Crystal record: NaLiLa2Sn4O12 (Pm)

NaLiLa2Sn4O12 was built from NaLiLa2Ti4O12 (P1) by replacing Ti by Sn.

Structure relaxed by PBEsol in the program VASP. Also run on that structure: the hybrid HSE06 (VASP). Relaxed separately: the machine-learned potential MACE-MPA-0.

Computing times, on virtual CPUs of a shared Intel Xeon server
Method | k-points | One run
PBEsol (VASP) | 4×4×3 | 5.1 min on 2 CPUs
HSE06 (VASP) | 2×2×2 | 5.4 min on 8 CPUs
MACE-MPA-0 | n/a | under 1 s on 1 CPU
One run is the wall time to compute the 20-atom cell from scratch, at fixed geometry with those k-points, plus any analysis of its bands, orbitals and charges, which differs between methods.

An atom moved by 1.1 Å as the cell relaxed, so its bonds may not be those that it was built with.

The crystal is monoclinic (Pm). Its primitive cell in extended XYZ format, in Å:
20
Lattice="5.6988 0.0134 0.0115 0.0062 5.5863 0.0055 -0.0164 -0.008 8.0512" pbc="T T T"
Li 3.463 5.533 2.126
O 1.56 4.359 4.627
O 5.669 5.131 2.13
O 1.059 1.743 0.353
O 4.044 1.199 0.632
O 1.052 1.74 3.882
O 2.712 2.288 6.147
O 2.952 3.419 2.123
O 4.555 3.877 4.408
O 1.554 4.356 7.665
O 4.548 3.874 7.897
O 5.426 0.482 6.151
O 4.038 1.196 3.613
Na 2.989 5.535 6.151
Sn 0.002 0.002 0.093
Sn 2.825 2.799 0.124
Sn 2.816 2.795 4.12
Sn -0.007 -0.002 4.134
La 0.209 2.846 6.142
La 5.432 2.752 2.127

At 0 K, MACE-MPA-0 finds no imaginary vibration in a supercell of 80 atoms.

Property | Method and value
Band gap (eV) | PBEsol gives 2.27, HSE06 gives 3.79
Formation energy (eV/atom) | PBEsol gives −2.247, MACE-MPA-0 gives −2.281
Volume per atom (Å³) | PBEsol gives 12.82, MACE-MPA-0 gives 13.14
Bulk modulus (GPa) | MACE-MPA-0 gives 129
Harmonic-mean electron mass (m_e) | PBEsol gives 0.443

In PBEsol the gap is indirect; the valence edge is mainly O p; the conduction edge is mainly Sn s and O p.